Orthorhombic TaPt2Cu from first principles

This crystal was built from WPt2Cu (Pmmm) by replacing W by Ta.

Method
We optimised the atoms and lattice with plane-wave r2SCAN in our DFT code, keeping the symmetry. For comparison we relaxed it with the hybrid HSE06 (our DFT code), PBEsol (our DFT code) and the hybrid HISS+SOC (our DFT code).

Computing times, on virtual CPUs of a shared Intel Xeon server
Method | k-points | One run
r2SCAN (our DFT code) | 13×10×7 | 2 min on 1 CPU
r2SCAN (VASP) | 13×10×7 | not given
PBEsol (our DFT code) | 13×10×7 | 65 s on 1 CPU
SCAN (VASP) | 13×10×7 | not given
HISS+SOC (our DFT code) | 11×8×6 | 2.3 min on 12 CPUs
HSE06 (our DFT code) | 11×8×6 | 58 s on 4 CPUs
RPA@r2SCAN (VASP) | n/a | not given
One run is the wall time to compute the 4-atom cell from scratch, at fixed geometry with those k-points, plus any analysis of its bands, orbitals and charges, which differs between methods. The RPA's time for a cell covers about twenty starts of its program, on the primitive cell and several k-meshes, which count as one run.

The Fermi velocity is from interpolated bands, which at times puts it 10 to 20% too low. HSE06 tends to make a metal's bands too wide and its moments too large, so a GGA is often nearer to measurement. HISS+SOC tends to make a metal's bands too wide and its moments too large, so a GGA is often nearer to measurement. HISS is a doubly range-separated hybrid on PBE, with exact exchange only at middle range. The density of states is a broadened average over interpolated bands, and can be 20% or more from the value at the Fermi level itself.

Properties
Property | r2SCAN | HSE06 | PBEsol | HISS+SOC
Formation energy (eV/atom) | −0.556 | −0.624 | −0.526 | n/a
Volume per atom (Å³) | 14.86 | 14.86 | 14.64 | 14.69
Bulk modulus (GPa) | n/a | 242 | 255 | n/a
Density of states at E_F (states/eV per atom) | 0.43 | 0.36 | 0.46 | 0.33
Shear modulus (GPa) | n/a | 102 | 103 | n/a
Debye temperature from elasticity (K) | n/a | 325 | 326 | n/a
Highest phonon at Γ (cm⁻¹) | 189 | 194 | 194 | n/a
Mean Fermi velocity (10⁵ m/s) | 6.4 | 7.4 | 6.0 | 7.9

It has no band gap in r2SCAN, and the states at the Fermi level are mainly Ta d and Pt d. It has none in HISS+SOC or HSE06 either. The force field EAM disagrees on the shear modulus, giving 42 GPa.

Stability
At 0 K, r2SCAN finds no imaginary vibration at the zone centre. The RPA's numerical error is about 5 meV per atom in a crystal with a clear gap and 15 in one without, or at times three times that, so it doesn't resolve smaller differences. In RPA@r2SCAN (VASP), at the r2SCAN geometry, this crystal's formation energy from the elements is −0.542 eV/atom.

Structure
The crystal is orthorhombic (Pmmm). Its primitive cell in extended XYZ format, in Å:
4
Lattice="2.8055 0 0 0 3.809 0 0 0 5.5625" pbc="T T T"
Cu 0 0 2.781
Ta 0 0 0
Pt 1.403 1.904 1.435
Pt 1.403 1.904 4.128